Relaxed structures: SrBaHf2O6

Biaxial strain was applied to SrBaHf2O6 in the (110) plane. Positive strain is tensile. The atoms and the rest of the lattice relaxed, so that the only stress is the imposed one.

SrBaHf2O6 (P4/mmm), -0.8% biaxial strain in the (110) plane, relaxed in PBE (VASP):
{"group": "Cmmm", "cell": {"a": 5.85, "b": 5.928, "c": 8.272}, "sites": [["Ba", "2d", 0, 0, 0.5], ["Hf", "4l", 0, 0.5, 0.2466], ["O", "2b", 0, 0.5, 0], ["O", "2c", 0, 0.5, 0.5], ["O", "8m", 0.25, 0.25, 0.2432], ["Sr", "2a", 0, 0, 0]]}

SrBaHf2O6 (P4/mmm), +0.8% biaxial strain in the (110) plane, relaxed in PBE (VASP):
{"group": "Cmmm", "cell": {"a": 5.866, "b": 5.944, "c": 8.406}, "sites": [["Ba", "2d", 0, 0, 0.5], ["Hf", "4l", 0, 0.5, 0.2462], ["O", "2b", 0, 0.5, 0], ["O", "2c", 0, 0.5, 0.5], ["O", "8m", 0.25, 0.25, 0.2432], ["Sr", "2a", 0, 0, 0]]}

SrBaHf2O6 (P4/mmm), +1.6% biaxial strain in the (110) plane, relaxed in PBE (VASP):
{"group": "Cmmm", "cell": {"a": 5.836, "b": 5.991, "c": 8.472}, "sites": [["Ba", "2d", 0, 0, 0.5], ["Hf", "4l", 0, 0.5, 0.246], ["O", "2b", 0, 0.5, 0], ["O", "2c", 0, 0.5, 0.5], ["O", "8m", 0.25, 0.25, 0.2432], ["Sr", "2a", 0, 0, 0]]}

SrBaHf2O6 (P4/mmm), +1.6% biaxial strain in the (110) plane, other dimensions held, relaxed in PBE (VASP):
{"group": "Cmmm", "cell": {"a": 5.897, "b": 5.991, "c": 8.472}, "sites": [["Ba", "2d", 0, 0, 0.5], ["Hf", "4l", 0, 0.5, 0.2461], ["O", "2b", 0, 0.5, 0], ["O", "2c", 0, 0.5, 0.5], ["O", "8m", 0.25, 0.25, 0.2433], ["Sr", "2a", 0, 0, 0]]}
